Relaxed structures: TiNbCAs

Films of TiNbCAs with (11-20) faces were cut to different thicknesses. Each has the bulk's composition, and bare surfaces. The in-plane lattice was held at the bulk's, and all atoms relaxed.

TiNbCAs (P-6m2), relaxed in PBEsol (Quantum ESPRESSO):
{"group": "P-6m2", "cell": {"a": 3.235, "c": 11.862}, "sites": [["As", "1a", 0, 0, 0], ["As", "1d", "1/3", "2/3", 0.5], ["C", "2i", "2/3", "1/3", 0.2576], ["Nb", "2h", "1/3", "2/3", 0.1571], ["Ti", "2g", 0, 0, 0.3486]]}

The (11-20) surface of TiNbCAs (P-6m2), 4.9 Å film, relaxed in PBEsol (Quantum ESPRESSO):
24
Lattice="11.8637 0 0 0 5.6035 0 0 0 16.2343" pbc="T T F"
As 0 2.605 6.206
As 5.932 1.263 6.277
Nb 1.906 0.814 6.641
Nb 9.957 0.814 6.641
Ti 3.999 2.877 6.631
Ti 7.865 2.877 6.631
C 3.022 4.681 6.641
C 8.842 4.681 6.641
Ti 4.249 0.021 8.117
Ti 7.615 0.021 8.117
As 0 0.051 8.117
C 3.021 1.842 8.117
C 8.843 1.842 8.117
Nb 1.727 3.676 8.117
As 5.932 3.679 8.117
Nb 10.136 3.676 8.117
Nb 1.906 0.814 9.593
Nb 9.957 0.814 9.593
Ti 3.999 2.877 9.603
Ti 7.865 2.877 9.603
C 3.022 4.681 9.593
C 8.842 4.681 9.593
As 5.932 1.263 9.957
As 0 2.605 10.028

The (11-20) surface of TiNbCAs (P-6m2), 6.5 Å film, relaxed in PBEsol (Quantum ESPRESSO):
32
Lattice="11.8637 0 0 0 5.6035 0 0 0 17.8514" pbc="T T F"
As 0 2.589 6.215
As 5.932 1.191 6.251
C 3.03 4.688 6.639
C 8.833 4.688 6.639
Nb 1.894 0.817 6.683
Nb 9.97 0.817 6.683
Ti 4.09 2.89 6.653
Ti 7.773 2.89 6.653
Ti 4.192 0.029 8.102
Ti 7.671 0.029 8.102
C 3.058 1.861 8.131
C 8.805 1.861 8.131
Nb 1.826 3.691 8.112
Nb 10.037 3.691 8.112
As 5.932 3.772 8.068
As 0 5.588 8.113
Nb 1.826 0.89 9.74
Nb 10.037 0.89 9.74
As 0 2.786 9.738
Ti 4.192 2.831 9.749
Ti 7.671 2.831 9.749
C 3.058 4.663 9.72
C 8.805 4.663 9.72
As 5.932 0.97 9.783
Ti 4.09 0.088 11.198
Ti 7.773 0.088 11.198
C 3.03 1.886 11.213
C 8.833 1.886 11.213
Nb 1.894 3.618 11.168
Nb 9.97 3.618 11.168
As 5.932 3.993 11.6
As 0 5.391 11.636

The (11-20) surface of TiNbCAs (P-6m2), 8.1 Å film, relaxed in PBEsol (Quantum ESPRESSO):
40
Lattice="11.8637 0 0 0 5.6035 0 0 0 19.4686" pbc="T T F"
As 5.932 1.216 6.228
As 0 2.595 6.196
Nb 1.902 0.832 6.672
Nb 9.962 0.832 6.672
Ti 4.082 2.886 6.655
Ti 7.782 2.886 6.655
C 3.034 4.692 6.655
C 8.83 4.692 6.655
As 0 0.004 8.089
Ti 4.203 0.02 8.109
Ti 7.661 0.02 8.109
C 3.046 1.853 8.122
C 8.818 1.853 8.122
Nb 1.809 3.701 8.098
As 5.932 3.737 8.094
Nb 10.055 3.701 8.098
Nb 1.883 0.903 9.734
Nb 9.98 0.903 9.734
As 5.932 0.981 9.734
As 0 2.776 9.734
Ti 4.096 2.805 9.734
Ti 7.767 2.805 9.734
C 3.052 4.655 9.734
C 8.811 4.655 9.734
C 3.046 1.853 11.347
C 8.818 1.853 11.347
As 0 0.004 11.38
Ti 4.203 0.02 11.359
Ti 7.661 0.02 11.359
Nb 1.809 3.701 11.371
As 5.932 3.737 11.375
Nb 10.055 3.701 11.371
Nb 1.902 0.832 12.796
Nb 9.962 0.832 12.796
Ti 4.082 2.886 12.813
Ti 7.782 2.886 12.813
C 3.034 4.692 12.813
C 8.83 4.692 12.813
As 5.932 1.216 13.241
As 0 2.595 13.273
